Ge4Si9C (Cm)

The starting structure is that of Si (Fd-3m), with 1/14 of the Si replaced by C and 2/7 of the Si replaced by Ge in one ordered arrangement.

How was it computed?
The geometry is from r2SCAN (500 eV cutoff) under symmetry constraints. Values from PBEsol follow a separate relaxation.

Computing times, on virtual CPUs of a shared Intel Xeon server
Method | k-points | One run
r2SCAN | 8×8×4 | 3 min on 2 CPUs
PBEsol | 8×8×4 | 3 min on 1 CPU
r2SCAN+rVV10+SOC | 8×8×4 | 4.1 min on 4 CPUs
HSE06 | 8×8×4 | 2.6 min on 8 CPUs
HISS | 8×8×4 | 2.7 min on 8 CPUs
One run is the wall time to compute the 14-atom cell from scratch, at fixed geometry with those k-points, plus any analysis of its bands, orbitals and charges, which differs between methods.

The formation energy's elemental references include diamond-cubic C. The hardness isn't simulated, but is estimated as 0.151 times the shear modulus, by Teter's empirical rule. In tests on known covalent crystals, that was typically within 20% of the measured hardness, and at times 50% off. It leaves out the hardening of real samples by alloying, dopants and other defects.

Where are the atoms?
The crystal is monoclinic (Cm). Its primitive cell in POSCAR format:
Ge4Si9C
1.0
0 -3.7795 0
-8.2175 1.8897 -0.0006
3.4594 0 -8.6009
C Si Ge
1 9 4
Direct
0.7162 0.4324 0.6416
0.999 0.998 0.2427
0.0097 0.0193 0.4997
0.5648 0.1296 0.9549
0.1597 0.3193 0.6647
0.7206 0.4411 0.4357
0.2899 0.5797 0.3834
0.8354 0.6707 0.7927
0.4386 0.8771 0.5438
0.4179 0.8359 0.7797
0.5796 0.1593 0.2217
0.1381 0.2762 0.9081
0.2789 0.5577 0.1193
0.8518 0.7036 0.0621

What does the calculation predict?
Property | r2SCAN | PBEsol
Formation energy (eV/atom) | 0.110 | 0.104
Volume per atom (Å³) | 19.08 | 18.93
Bulk modulus (GPa) | 95 | 92
Vickers hardness estimate (GPa) | 10.6 | 9.3

It has no band gap in r2SCAN, and the states at the Fermi level are mainly Si p and Ge p. The tight-binding model GFN1-xTB disagrees on the volume per atom, giving 20.59 Å³.

What is known of its stability?
At 0 K, PBEsol finds no imaginary vibration at the zone centre. In r2SCAN it is unstable against its elements.